Relaxed structures: SnGe

Biaxial strain was applied to SnGe in the (11-20) plane. Positive strain is tensile. The atoms and the rest of the lattice relaxed, so that the only stress is the imposed one.

SnGe (R-3m), relaxed in r2SCAN (VASP):
{"group": "R-3m", "cell": {"a": 4.336, "c": 21.482}, "sites": [["Ge", "6c", 0, 0, 0.3167], ["Sn", "6c", 0, 0, 0.1934]]}

SnGe (R-3m), -1.5% biaxial strain in the (11-20) plane, relaxed in r2SCAN (VASP):
{"group": "C2/m", "cell": {"a": 7.397, "b": 4.386, "c": 7.472, "beta": 109.27}, "sites": [["Ge", "4i", 0.1837, 0.5, 0.0483], ["Sn", "4i", 0.1952, 0, 0.5795]]}

SnGe (R-3m), -1.5% biaxial strain in the (11-20) plane, relaxed in PBEsol (VASP):
{"group": "C2/m", "cell": {"a": 7.357, "b": 4.37, "c": 7.468, "beta": 109.17}, "sites": [["Ge", "4i", 0.1835, 0.5, 0.0469], ["Sn", "4i", 0.196, 0, 0.5813]]}

SnGe (R-3m), -3% biaxial strain in the (11-20) plane, relaxed in r2SCAN (VASP):
{"group": "C2/m", "cell": {"a": 7.284, "b": 4.44, "c": 7.358, "beta": 109.27}, "sites": [["Ge", "4i", 0.1842, 0.5, 0.0462], ["Sn", "4i", 0.1973, 0, 0.579]]}

SnGe (R-3m), -3% biaxial strain in the (11-20) plane, relaxed in PBEsol (VASP):
{"group": "C2/m", "cell": {"a": 7.245, "b": 4.434, "c": 7.355, "beta": 109.17}, "sites": [["Ge", "4i", 0.1843, 0.5, 0.0443], ["Sn", "4i", 0.1984, 0, 0.5807]]}

SnGe (R-3m), -4.5% biaxial strain in the (11-20) plane, relaxed in r2SCAN (VASP):
{"group": "C2/m", "cell": {"a": 7.172, "b": 4.503, "c": 7.244, "beta": 109.27}, "sites": [["Ge", "4i", 0.185, 0.5, 0.0434], ["Sn", "4i", 0.1998, 0, 0.5785]]}

SnGe (R-3m), -4.5% biaxial strain in the (11-20) plane, relaxed in PBEsol (VASP):
{"group": "C2/m", "cell": {"a": 7.133, "b": 4.501, "c": 7.241, "beta": 109.17}, "sites": [["Ge", "4i", 0.1855, 0.5, 0.0411], ["Sn", "4i", 0.2012, 0, 0.5803]]}

SnGe (R-3m), -4.5% biaxial strain in the (11-20) plane, other dimensions held, relaxed in r2SCAN (VASP):
{"group": "C2/m", "cell": {"a": 7.172, "b": 4.336, "c": 7.244, "beta": 109.27}, "sites": [["Ge", "4i", 0.1839, 0.5, 0.0449], ["Sn", "4i", 0.1974, 0, 0.5806]]}

SnGe (R-3m), -4.5% biaxial strain in the (11-20) plane, other dimensions held, relaxed in PBEsol (VASP):
{"group": "C2/m", "cell": {"a": 7.133, "b": 4.312, "c": 7.241, "beta": 109.17}, "sites": [["Ge", "4i", 0.1837, 0.5, 0.043], ["Sn", "4i", 0.1983, 0, 0.5828]]}
